RhCuAl4 (R-3m)

This crystal was modelled from RuCuAl4 (C2/m; itself made from Al2Cu by substitution) by replacing Ru by Rh.

Method
r2SCAN: meta-GGA DFT (our DFT code), gave the structure
PBEsol: plane-wave DFT (our DFT code), relaxed for itself

Computing times, on virtual CPUs of a shared AMD EPYC server
Method | k-points | One run
r2SCAN (our DFT code) | 10×10×10 | 46 s on 1 CPU
PBEsol (our DFT code) | 10×10×10 | 42 s on 1 CPU
rMS-RPBEl (VASP) | 10×10×10 | not given
r2SCAN+rVV10 (VASP) | 10×10×10 | not given
HSE06 (our DFT code) | 8×8×8 | 62 s on 4 CPUs
HSE12 (our DFT code) | 8×8×8 | 52 s on 4 CPUs
PBEsol+DMFT (w2dynamics) | 10×10×10 | not given
One run is the wall time to compute the 6-atom cell from scratch, at fixed geometry with those k-points, plus any analysis of its bands, orbitals and charges, which differs between methods. DMFT's k-points and times are for primitive cells, which can have fewer atoms, and one run covers its bands and all the iterations of its loop.

The plasma energy is the unscreened one, from the bands' slopes on the Fermi surface, which was sampled on a fine grid of its own, and not on the k-mesh. It is not the plasmon's energy, which is shifted by transitions between bands. Among metals that have been measured, Drude fits to optical data mostly come within 10% of such values for simple and noble metals. They are up to about 40% lower for transition metals and their compounds, and lower still for strongly correlated ones. The mean over directions is a root mean square. The resistivity is only the part that phonons cause in a perfect, ordered crystal, by the Boltzmann equation with harmonic phonons and no thermal expansion. In tests, half of 74 compounds measured 1.1 to 2 times r2SCAN's value, or 1.2 to 2.1 times PBEsol's, in part from their defects. A quarter measured more, carbides often several times as much, and a few about a third less than was computed. The mean over directions is the inverse of the mean conductivity, and is near a polycrystal's value.

Structure
data_RhCuAl4
_symmetry_space_group_name_H-M 'R-3m'
_symmetry_Int_Tables_number 166
_cell_length_a 4.073
_cell_length_b 4.073
_cell_length_c 20.267
_cell_angle_alpha 90
_cell_angle_beta 90
_cell_angle_gamma 120
loop_
_atom_site_label
_atom_site_fract_x
_atom_site_fract_y
_atom_site_fract_z
Al1 0 0 0.3749
Al2 0 0 0.124
Cu1 0 0 0
Rh1 0 0 0.5

Stability
At 0 K, r2SCAN finds no imaginary vibration in a supercell of 384 atoms.

Properties
Property | Method and value
Formation energy (eV/atom) | r2SCAN gives −0.475, PBEsol gives −0.427
Volume per atom (Å³) | r2SCAN gives 16.18, PBEsol gives 16.10
Resistivity from phonons at 300 K (mean over directions), in μΩ cm | r2SCAN gives 9.24, PBEsol gives 8.73
Drude plasma energy (mean over directions), in eV | r2SCAN gives 6.95, PBEsol gives 6.82

It has no band gap in r2SCAN. It has none in HSE06 or HSE12 either. Dynamical mean-field theory (PBEsol+DMFT in w2dynamics; U = 4.5 eV and J = 0.67 eV on Rh d) describes the paramagnet at 600 K. Such results depend on U and J. The paramagnet is a Fermi liquid. It has a mass enhancement of 1.0 and no large unscreened d moment.